Relaxed structures: Ti3AlB

In Ti3AlB, every Ti atom was replaced by Fe, Co or La. Each began in the structure of Ti3AlB, and the atoms and the lattice relaxed within its symmetry.

Fe3AlB (Pm-3m), spin-polarized, relaxed in PBE (VASP):
{"group": "Pm-3m", "cell": {"a": 3.817}, "sites": [["Al", "1a", 0, 0, 0], ["B", "1b", 0.5, 0.5, 0.5], ["Fe", "3c", 0, 0.5, 0.5]]}

Co3AlB (Pm-3m), spin-polarized, relaxed in PBE (VASP):
{"group": "Pm-3m", "cell": {"a": 3.764}, "sites": [["Al", "1a", 0, 0, 0], ["B", "1b", 0.5, 0.5, 0.5], ["Co", "3c", 0, 0.5, 0.5]]}

Fe3AlB (Pm-3m), held on the lattice of Ti3AlB, spin-polarized, relaxed in PBE (VASP):
{"group": "Pm-3m", "cell": {"a": 4.269}, "sites": [["Al", "1a", 0, 0, 0], ["B", "1b", 0.5, 0.5, 0.5], ["Fe", "3c", 0, 0.5, 0.5]]}
